Relaxed structures from a DFT study of interstitial Ni in AlAs (F-43m); neutral

They can include metastable forms, forms that only their symmetry keeps from distorting, and reference structures, such as a clean host or a free molecule. Many lattices were held, and may come from another functional.

A supercell with the defect (32 Al, 32 As and 1 Ni atoms), relaxed in r2SCAN:
65
Lattice="0 11.3537 0 -11.3537 0 0 0 0 11.3537" pbc="T T T"
Al -0.028 0.011 0.01
Al -2.852 2.842 0.007
Al -8.526 2.868 0.01
Al -0.002 5.691 0.007
As -9.934 1.418 1.419
As -4.275 1.424 1.425
As -7.102 4.271 1.432
As -1.42 4.257 1.419
As -9.94 7.113 1.425
As -4.241 7.079 1.396
As -1.433 9.94 1.432
As -7.092 9.929 1.492
Al -2.851 0.008 2.841
Al -5.686 2.846 2.845
Al -0.002 2.842 2.841
Al -8.522 5.691 2.841
Al -2.833 5.673 2.841
Al -5.639 8.479 2.83
Al -0.006 8.525 2.845
Al -8.526 0.011 2.866
As -7.102 1.431 4.271
As -1.419 1.418 4.258
As -9.934 4.257 4.258
As -4.26 4.261 4.261
As -7.09 7.098 4.253
As -1.423 7.097 4.261
As -9.947 9.939 4.271
As -4.26 9.928 4.253
Al -0.002 0.008 5.69
Al -8.522 2.842 5.69
Al -2.833 2.842 5.672
Al -5.675 5.682 5.681
Al -0.002 5.673 5.672
Al -8.507 8.521 5.665
Al -2.843 8.515 5.681
Al -5.682 11.346 5.665
As -9.94 1.424 7.114
As -4.241 1.396 7.079
As -7.09 4.252 7.098
As -1.423 4.261 7.098
As -9.912 7.079 7.079
As -4.266 7.104 7.105
As -7.096 9.933 7.084
As -1.414 9.928 7.098
Al -5.639 2.831 8.477
Al -0.006 2.846 8.524
Al -8.507 5.666 8.52
Al -2.843 5.682 8.514
Al -11.345 8.479 8.478
Al -5.689 8.528 8.527
Al -8.507 11.347 8.505
Al -2.827 11.346 8.52
As -1.433 1.431 9.94
As -7.091 1.492 9.93
As -9.947 4.27 9.94
As -4.26 4.252 9.928
As -7.096 7.084 9.934
As -1.414 7.098 9.928
As -10.007 9.929 9.93
As -4.246 9.933 9.934
Ni -8.022 10.862 10.86
Al -5.682 5.666 11.345
Al -8.508 8.505 11.346
Al -2.827 8.521 11.345
Al -5.666 11.347 11.346

A supercell with the defect (108 Al, 108 As and 1 Ni atoms), relaxed in r2SCAN:
217
Lattice="0 17.0306 0 -17.0306 0 0 0 0 17.0306" pbc="T T T"
Al -5.678 0.002 0.001
Al -0.029 0.012 0.012
Al -8.522 2.835 0.002
Al -2.848 2.847 0.004
Al -14.204 2.868 0.012
Al -11.357 5.677 -0.001
Al -5.68 5.678 0.002
Al -0.008 5.687 0.004
Al -14.194 8.517 0.001
Al -8.514 8.512 -0.001
Al -2.84 8.519 0.002
Al -17.027 11.361 0.002
Al -5.674 11.352 -0.001
Al -2.838 14.196 -0.001
As -15.615 1.423 1.423
As -9.947 1.419 1.42
As -4.263 1.423 1.423
As -12.776 4.271 1.432
As -7.101 4.257 1.419
As -1.425 4.263 1.422
As -15.615 7.101 1.423
As -9.936 7.095 1.418
As -4.259 7.097 1.42
As -12.775 9.935 1.421
As -7.092 9.931 1.417
As -1.419 9.939 1.419
As -15.612 12.785 1.42
As -9.919 12.758 1.4
As -4.257 12.774 1.418
As -7.097 15.613 1.421
As -1.433 15.615 1.432
As -12.77 15.605 1.491
Al -8.522 0.003 2.835
Al -2.849 0.005 2.847
Al -11.359 2.842 2.841
Al -5.682 2.841 2.841
Al -0.008 2.846 2.846
Al -14.196 5.687 2.847
Al -8.518 5.677 2.839
Al -2.842 5.681 2.842
Al -11.355 8.515 2.838
Al -5.676 8.514 2.84
Al -0.002 8.521 2.841
Al -8.509 11.347 2.837
Al -14.194 11.361 2.835
Al -2.839 11.356 2.839
Al -11.318 14.158 2.835
Al -5.676 14.193 2.837
Al -0.003 14.198 2.841
Al -14.204 0.012 2.867
As -12.776 1.431 4.271
As -7.101 1.419 4.258
As -1.425 1.423 4.263
As -15.615 4.263 4.263
As -9.937 4.259 4.26
As -4.262 4.26 4.26
As -12.773 7.102 4.263
As -7.098 7.096 4.258
As -1.421 7.1 4.26
As -15.611 9.939 4.258
As -9.934 9.934 4.256
As -4.258 9.936 4.258
As -12.77 12.775 4.255
As -7.095 12.772 4.256
As -1.421 12.775 4.259
As -15.624 15.615 4.271
As -9.936 15.609 4.256
As -4.263 15.612 4.263
Al -11.357 -0.001 5.676
Al -5.68 0.002 5.678
Al -0.009 0.005 5.687
Al -14.196 2.847 5.687
Al -8.518 2.839 5.677
Al -2.842 2.843 5.681
Al -11.355 5.679 5.679
Al -5.679 5.678 5.678
Al -0.004 5.681 5.68
Al -14.194 8.519 5.678
Al -8.515 8.516 5.677
Al -2.84 8.518 5.678
Al -11.353 11.353 5.676
Al -5.677 11.354 5.677
Al -0.001 11.356 5.677
Al -14.191 14.196 5.676
Al -8.514 14.192 5.676
Al -2.84 14.194 5.679
As -15.615 1.423 7.101
As -9.936 1.417 7.095
As -4.259 1.42 7.097
As -12.773 4.263 7.102
As -7.098 4.258 7.096
As -1.421 4.26 7.1
As -15.612 7.097 7.097
As -9.934 7.097 7.097
As -4.258 7.097 7.097
As -12.772 9.934 7.095
As -7.096 9.934 7.095
As -1.419 9.936 7.097
As -15.61 12.774 7.095
As -9.932 12.77 7.093
As -4.259 12.772 7.097
As -12.774 15.612 7.098
As -7.096 15.61 7.096
As -1.424 15.612 7.102
Al -14.194 0.002 8.516
Al -8.514 -0.001 8.512
Al -2.84 0.002 8.519
Al -11.355 2.838 8.515
Al -5.676 2.84 8.514
Al -0.002 2.841 8.521
Al -14.194 5.678 8.519
Al -8.515 5.677 8.515
Al -2.84 5.679 8.517
Al -11.353 8.516 8.516
Al -5.677 8.515 8.515
Al -0.001 8.515 8.514
Al -14.191 11.353 8.512
Al -8.514 11.353 8.515
Al -2.838 11.354 8.515
Al -11.35 14.189 8.51
Al -5.677 14.191 8.516
Al 0.001 14.193 8.515
As -12.775 1.421 9.935
As -7.092 1.417 9.931
As -1.419 1.419 9.939
As -15.611 4.257 9.94
As -9.934 4.256 9.934
As -4.258 4.258 9.936
As -12.772 7.096 9.934
As -7.096 7.095 9.934
As -1.419 7.096 9.936
As -15.609 9.931 9.931
As -9.933 9.934 9.934
As -4.257 9.934 9.934
As -12.768 12.767 9.927
As -7.096 12.771 9.934
As -1.417 12.772 9.934
As -15.613 15.613 9.935
As -9.929 15.606 9.927
As -4.257 15.61 9.934
Al -8.509 2.838 11.347
Al 0.001 11.348 11.347
Al -14.184 14.191 11.34
Al -11.353 17.023 11.34
Al -17.027 0.003 11.36
Al -5.674 -0.001 11.352
Al -14.195 2.835 11.361
Al -2.839 2.839 11.356
Al -11.353 5.676 11.352
Al -5.677 5.677 11.354
Al -0.001 5.677 11.356
Al -14.191 8.512 11.352
Al -8.514 8.515 11.352
Al -2.838 8.516 11.354
Al -11.35 11.355 11.354
Al -5.676 11.353 11.352
Al -8.516 14.188 11.354
Al -2.837 14.192 11.352
As -15.612 1.419 12.786
As -9.92 1.401 12.758
As -4.257 1.417 12.774
As -12.771 4.256 12.774
As -7.095 4.256 12.772
As -1.421 4.259 12.776
As -15.61 7.095 12.774
As -9.932 7.092 12.77
As -4.259 7.097 12.773
As -12.768 9.927 12.767
As -7.096 9.934 12.771
As -1.417 9.934 12.773
As -15.593 12.758 12.758
As -9.939 12.778 12.778
As -4.254 12.77 12.77
As -12.769 15.606 12.756
As -7.089 15.606 12.768
As -1.417 15.609 12.774
Al -2.838 -0.001 14.195
Al -11.319 2.837 14.157
Al -5.677 2.838 14.193
Al -0.003 2.842 14.198
Al -14.191 5.677 14.195
Al -8.513 5.676 14.191
Al -2.841 5.679 14.194
Al -11.35 8.51 14.189
Al -5.677 8.516 14.191
Al 0.001 8.515 14.193
Al -14.184 11.34 14.191
Al -8.516 11.355 14.188
Al -2.837 11.353 14.191
Al -17.027 14.158 14.157
Al -11.362 14.201 14.201
Al -5.672 14.189 14.189
Al -14.18 17.019 14.179
Al -8.502 17.023 14.191
As -7.097 1.421 15.613
As -1.432 1.431 15.615
As -12.768 1.492 15.606
As -15.624 4.271 15.615
As -9.936 4.256 15.609
As -4.263 4.262 15.612
As -12.774 7.098 15.612
As -7.095 7.096 15.61
As -1.424 7.102 15.612
As -15.613 9.935 15.613
As -9.929 9.927 15.606
As -4.257 9.934 15.61
As -12.768 12.755 15.607
As -7.089 12.767 15.606
As -1.417 12.775 15.609
As -15.683 15.606 15.609
As -9.917 15.606 15.607
As -4.259 15.612 15.612
Ni -13.697 16.537 16.536
Al -11.353 11.34 17.023
Al -14.181 14.178 17.019
Al -8.501 14.191 17.023
Al -11.341 17.019 17.019

A supercell with the defect (32 Al, 32 As and 1 Ni atoms), relaxed in HSE06 with r2SCAN's correction to the forces for the k-mesh:
65
Lattice="0 11.3524 0 -11.3524 0 0 0 0 11.3524" pbc="T T T"
Al -0.025 0.01 0.008
Al -2.851 2.843 0.006
Al -8.523 2.865 0.009
Al -0.004 5.69 0.006
Al -8.513 8.499 -0.001
As -9.933 1.418 1.418
As -4.272 1.428 1.429
As -7.102 4.27 1.431
As -1.42 4.257 1.42
As -9.944 7.109 1.43
As -4.24 7.077 1.396
As -1.432 9.94 1.431
As -7.088 9.927 1.49
Al -2.85 0.008 2.842
Al -5.687 2.848 2.846
Al -0.001 2.84 2.839
Al -8.521 5.69 2.842
Al -2.833 5.672 2.841
Al -5.639 8.478 2.829
Al -0.009 8.526 2.847
Al -8.523 0.01 2.863
As -7.102 1.431 4.271
As -1.419 1.419 4.257
As -9.934 4.257 4.258
As -4.26 4.262 4.263
As -7.089 7.097 4.253
As -1.425 7.097 4.263
As -9.945 9.94 4.27
As -4.26 9.926 4.253
Al -0.003 0.008 5.688
Al -8.521 2.843 5.689
Al -2.833 2.842 5.671
Al -5.675 5.683 5.683
Al -0.003 5.673 5.671
Al -8.506 8.521 5.664
Al -2.845 8.514 5.683
Al -5.681 11.346 5.664
As -9.943 1.428 7.11
As -4.24 1.396 7.078
As -7.089 4.252 7.098
As -1.425 4.262 7.098
As -9.91 7.077 7.078
As -4.269 7.106 7.108
As -7.097 9.935 7.084
As -1.415 9.926 7.098
Al -8.512 -0.001 8.498
Al -5.639 2.829 8.477
Al -0.008 2.848 8.524
Al -8.506 5.665 8.519
Al -2.845 5.683 8.514
Al -11.343 8.477 8.477
Al -5.692 8.531 8.53
Al -2.826 11.346 8.519
As -1.433 1.431 9.94
As -7.09 1.49 9.928
As -9.946 4.27 9.94
As -4.26 4.252 9.927
As -7.098 7.083 9.936
As -1.415 7.097 9.927
As -10.005 9.927 9.926
As -4.246 9.935 9.935
Ni -7.989 10.824 10.826
Al -5.681 5.666 11.344
Al -2.826 8.521 11.344
Al -5.66 -0.001 11.351

A supercell with the defect (32 Al, 32 As and 1 Ni atoms), relaxed in PBEsol with r2SCAN's correction to the forces for the k-mesh:
65
Lattice="0 11.3638 0 -11.3638 0 0 0 0 11.3638" pbc="T T T"
Al -0.024 0.007 0.005
Al -2.856 2.842 0.008
Al -8.529 2.865 0.006
Al 0.001 5.698 0.008
As -9.936 1.41 1.413
As -4.285 1.423 1.425
As -7.109 4.273 1.433
As -1.417 4.257 1.418
As -9.946 7.125 1.423
As -4.239 7.08 1.393
As -1.433 9.949 1.433
As -7.093 9.932 1.494
Al -2.856 0.009 2.841
Al -11.362 2.839 2.839
Al -5.691 2.848 2.848
Al -8.531 5.698 2.841
Al -2.832 5.674 2.842
Al -5.636 8.478 2.833
Al -0.006 8.532 2.847
Al -8.528 0.007 2.865
As -7.109 1.432 4.275
As -1.418 1.417 4.259
As -9.941 4.257 4.258
As -4.263 4.264 4.265
As -7.096 7.104 4.256
As -1.424 7.103 4.264
As -9.956 9.949 4.274
As -4.264 9.936 4.256
Al 0 0.009 5.697
Al -8.531 2.842 5.697
Al -2.833 2.844 5.673
Al -5.68 5.688 5.686
Al -0.001 5.674 5.673
Al -8.513 8.532 5.67
Al -2.845 8.522 5.686
Al -5.69 11.354 5.67
As -9.947 1.423 7.126
As -4.239 1.392 7.08
As -7.096 4.256 7.104
As -1.424 4.264 7.104
As -9.916 7.079 7.08
As -4.27 7.111 7.112
As -7.105 9.944 7.097
As -1.415 9.936 7.105
Al -5.635 2.835 8.476
Al -0.007 2.848 8.532
Al -8.513 5.671 8.531
Al -2.845 5.688 8.521
Al -11.356 8.478 8.477
Al -5.693 8.535 8.534
Al -8.514 11.357 8.525
Al -2.829 11.354 8.531
As -1.434 1.432 9.95
As -7.091 1.494 9.933
As -9.956 4.273 9.95
As -4.263 4.256 9.937
As -7.104 7.097 9.945
As -1.415 7.104 9.938
As -10.017 9.932 9.935
As -4.257 9.944 9.946
Ni -8.091 10.936 10.931
Al -5.69 5.671 11.354
Al -8.514 8.526 11.355
Al -2.829 8.532 11.354
Al -5.684 11.357 11.356
